Relaxed structures: HgZn2Se3

In HgZn2Se3, one Zn atom in 12 (site 4 of 4) was replaced by Fe or In. All runs used one cell of 36 atoms, in which the atoms and the lattice relaxed.

HgZn2Se3 (P3m1), relaxed in r2SCAN:
{"group": "P3m1", "cell": {"a": 4.102, "c": 20.49}, "sites": [["Hg", "1b", "1/3", "2/3", 0.9951], ["Hg", "1c", "2/3", "1/3", 0.1795], ["Se", "1b", "1/3", "2/3", 0.1232], ["Se", "1b", "1/3", "2/3", 0.4659], ["Se", "1b", "1/3", "2/3", 0.7822], ["Se", "1c", "2/3", "1/3", 0.3083], ["Se", "1c", "2/3", "1/3", 0.624], ["Se", "1c", "2/3", "1/3", 0.9392], ["Zn", "1b", "1/3", "2/3", 0.346], ["Zn", "1b", "1/3", "2/3", 0.6624], ["Zn", "1c", "2/3", "1/3", 0.5043], ["Zn", "1c", "2/3", "1/3", 0.8199]]}

HgZn2Se3 (P3m1), relaxed in PBEsol:
{"group": "P3m1", "cell": {"a": 4.075, "c": 20.374}, "sites": [["Hg", "1b", "1/3", "2/3", 0.9954], ["Hg", "1c", "2/3", "1/3", 0.1796], ["Se", "1b", "1/3", "2/3", 0.1231], ["Se", "1b", "1/3", "2/3", 0.4659], ["Se", "1b", "1/3", "2/3", 0.7823], ["Se", "1c", "2/3", "1/3", 0.308], ["Se", "1c", "2/3", "1/3", 0.6241], ["Se", "1c", "2/3", "1/3", 0.9396], ["Zn", "1b", "1/3", "2/3", 0.3459], ["Zn", "1b", "1/3", "2/3", 0.6622], ["Zn", "1c", "2/3", "1/3", 0.5041], ["Zn", "1c", "2/3", "1/3", 0.8197]]}

HgZn2Se3 (P3m1), relaxed in r2SCAN+rVV10:
{"group": "P3m1", "cell": {"a": 4.076, "c": 20.417}, "sites": [["Hg", "1b", "1/3", "2/3", 0.9954], ["Hg", "1c", "2/3", "1/3", 0.1799], ["Se", "1b", "1/3", "2/3", 0.1231], ["Se", "1b", "1/3", "2/3", 0.4658], ["Se", "1b", "1/3", "2/3", 0.782], ["Se", "1c", "2/3", "1/3", 0.3083], ["Se", "1c", "2/3", "1/3", 0.6239], ["Se", "1c", "2/3", "1/3", 0.939], ["Zn", "1b", "1/3", "2/3", 0.346], ["Zn", "1b", "1/3", "2/3", 0.6624], ["Zn", "1c", "2/3", "1/3", 0.5043], ["Zn", "1c", "2/3", "1/3", 0.8198]]}

Fe substituting for Zn (site 4 of 4) in HgZn2Se3 (P3m1), 1 in 12, spin-polarized, relaxed in r2SCAN:
{"group": "P31m", "cell": {"a": 7.1, "c": 20.54}, "sites": [["Fe", "1a", 0, 0, 0.1807], ["Hg", "1a", 0, 0, 0.819], ["Hg", "2b", "1/3", "2/3", 0.8206], ["Hg", "3c", 0, 0.3327, 0.0041], ["Se", "1a", 0, 0, 0.0639], ["Se", "1a", 0, 0, 0.3761], ["Se", "1a", 0, 0, 0.6909], ["Se", "2b", "1/3", "2/3", 0.0609], ["Se", "2b", "1/3", "2/3", 0.3759], ["Se", "2b", "1/3", "2/3", 0.6918], ["Se", "3c", 0, 0.3319, 0.8768], ["Se", "3c", 0, 0.3325, 0.2181], ["Se", "3c", 0, 0.3335, 0.5339], ["Zn", "1a", 0, 0, 0.4958], ["Zn", "2b", "1/3", "2/3", 0.1798], ["Zn", "2b", "1/3", "2/3", 0.4957], ["Zn", "3c", 0, 0.3335, 0.338], ["Zn", "3c", 0, 0.3341, 0.6538]]}

Fe substituting for Zn (site 4 of 4) in HgZn2Se3 (P3m1), 1 in 12, spin-polarized, relaxed in PBEsol:
{"group": "P31m", "cell": {"a": 7.052, "c": 20.367}, "sites": [["Fe", "1a", 0, 0, 0.1813], ["Hg", "1a", 0, 0, 0.8187], ["Hg", "2b", "1/3", "2/3", 0.8213], ["Hg", "3c", 0, 0.3305, 0.0045], ["Se", "1a", 0, 0, 0.0656], ["Se", "1a", 0, 0, 0.3759], ["Se", "1a", 0, 0, 0.6908], ["Se", "2b", "1/3", "2/3", 0.0602], ["Se", "2b", "1/3", "2/3", 0.3753], ["Se", "2b", "1/3", "2/3", 0.6925], ["Se", "3c", 0, 0.3296, 0.2172], ["Se", "3c", 0, 0.331, 0.877], ["Se", "3c", 0, 0.3338, 0.5339], ["Zn", "1a", 0, 0, 0.496], ["Zn", "2b", "1/3", "2/3", 0.1798], ["Zn", "2b", "1/3", "2/3", 0.4955], ["Zn", "3c", 0, 0.333, 0.3375], ["Zn", "3c", 0, 0.3347, 0.6541]]}

Fe substituting for Zn (site 4 of 4) in HgZn2Se3 (P3m1), 1 in 12, spin-polarized, relaxed in r2SCAN+rVV10:
{"group": "P31m", "cell": {"a": 7.055, "c": 20.471}, "sites": [["Fe", "1a", 0, 0, 0.181], ["Hg", "1a", 0, 0, 0.8184], ["Hg", "2b", "1/3", "2/3", 0.8203], ["Hg", "3c", 0, 0.3323, 0.0038], ["Se", "1a", 0, 0, 0.0643], ["Se", "1a", 0, 0, 0.3762], ["Se", "1a", 0, 0, 0.6908], ["Se", "2b", "1/3", "2/3", 0.061], ["Se", "2b", "1/3", "2/3", 0.376], ["Se", "2b", "1/3", "2/3", 0.6919], ["Se", "3c", 0, 0.3317, 0.877], ["Se", "3c", 0, 0.3327, 0.2183], ["Se", "3c", 0, 0.3336, 0.534], ["Zn", "1a", 0, 0, 0.4958], ["Zn", "2b", "1/3", "2/3", 0.1798], ["Zn", "2b", "1/3", "2/3", 0.4957], ["Zn", "3c", 0, 0.3335, 0.338], ["Zn", "3c", 0, 0.3343, 0.6537]]}

In substituting for Zn (site 4 of 4) in HgZn2Se3 (P3m1), 1 in 12, relaxed in r2SCAN:
{"group": "P31m", "cell": {"a": 7.157, "c": 20.627}, "sites": [["Hg", "1a", 0, 0, 0.8234], ["Hg", "2b", "1/3", "2/3", 0.8172], ["Hg", "3c", 0, 0.3426, 0.0012], ["In", "1a", 0, 0, 0.1806], ["Se", "1a", 0, 0, 0.052], ["Se", "1a", 0, 0, 0.3751], ["Se", "1a", 0, 0, 0.6928], ["Se", "2b", "1/3", "2/3", 0.0608], ["Se", "2b", "1/3", "2/3", 0.3792], ["Se", "2b", "1/3", "2/3", 0.6894], ["Se", "3c", 0, 0.3316, 0.5342], ["Se", "3c", 0, 0.3379, 0.8742], ["Se", "3c", 0, 0.3602, 0.222], ["Zn", "1a", 0, 0, 0.4956], ["Zn", "2b", "1/3", "2/3", 0.1786], ["Zn", "2b", "1/3", "2/3", 0.4986], ["Zn", "3c", 0, 0.33, 0.6541], ["Zn", "3c", 0, 0.3378, 0.3418]]}

In substituting for Zn (site 4 of 4) in HgZn2Se3 (P3m1), 1 in 12, relaxed in PBEsol:
{"group": "P31m", "cell": {"a": 7.12, "c": 20.434}, "sites": [["Hg", "1a", 0, 0, 0.8236], ["Hg", "2b", "1/3", "2/3", 0.8176], ["Hg", "3c", 0, 0.3418, 0.0013], ["In", "1a", 0, 0, 0.1809], ["Se", "1a", 0, 0, 0.0511], ["Se", "1a", 0, 0, 0.3748], ["Se", "1a", 0, 0, 0.6934], ["Se", "2b", "1/3", "2/3", 0.0597], ["Se", "2b", "1/3", "2/3", 0.379], ["Se", "2b", "1/3", "2/3", 0.6897], ["Se", "3c", 0, 0.3316, 0.5342], ["Se", "3c", 0, 0.3378, 0.874], ["Se", "3c", 0, 0.3609, 0.2218], ["Zn", "1a", 0, 0, 0.4957], ["Zn", "2b", "1/3", "2/3", 0.1783], ["Zn", "2b", "1/3", "2/3", 0.4989], ["Zn", "3c", 0, 0.33, 0.6545], ["Zn", "3c", 0, 0.3377, 0.3422]]}

In substituting for Zn (site 4 of 4) in HgZn2Se3 (P3m1), 1 in 12, relaxed in r2SCAN+rVV10:
{"group": "P31m", "cell": {"a": 7.111, "c": 20.554}, "sites": [["Hg", "1a", 0, 0, 0.8236], ["Hg", "2b", "1/3", "2/3", 0.8164], ["Hg", "3c", 0, 0.3433, 0.0008], ["In", "1a", 0, 0, 0.1803], ["Se", "1a", 0, 0, 0.0519], ["Se", "1a", 0, 0, 0.3752], ["Se", "1a", 0, 0, 0.6933], ["Se", "2b", "1/3", "2/3", 0.0612], ["Se", "2b", "1/3", "2/3", 0.3793], ["Se", "2b", "1/3", "2/3", 0.6891], ["Se", "3c", 0, 0.3314, 0.5343], ["Se", "3c", 0, 0.3388, 0.8742], ["Se", "3c", 0, 0.3599, 0.2223], ["Zn", "1a", 0, 0, 0.4955], ["Zn", "2b", "1/3", "2/3", 0.1787], ["Zn", "2b", "1/3", "2/3", 0.4987], ["Zn", "3c", 0, 0.3295, 0.6541], ["Zn", "3c", 0, 0.3376, 0.342]]}
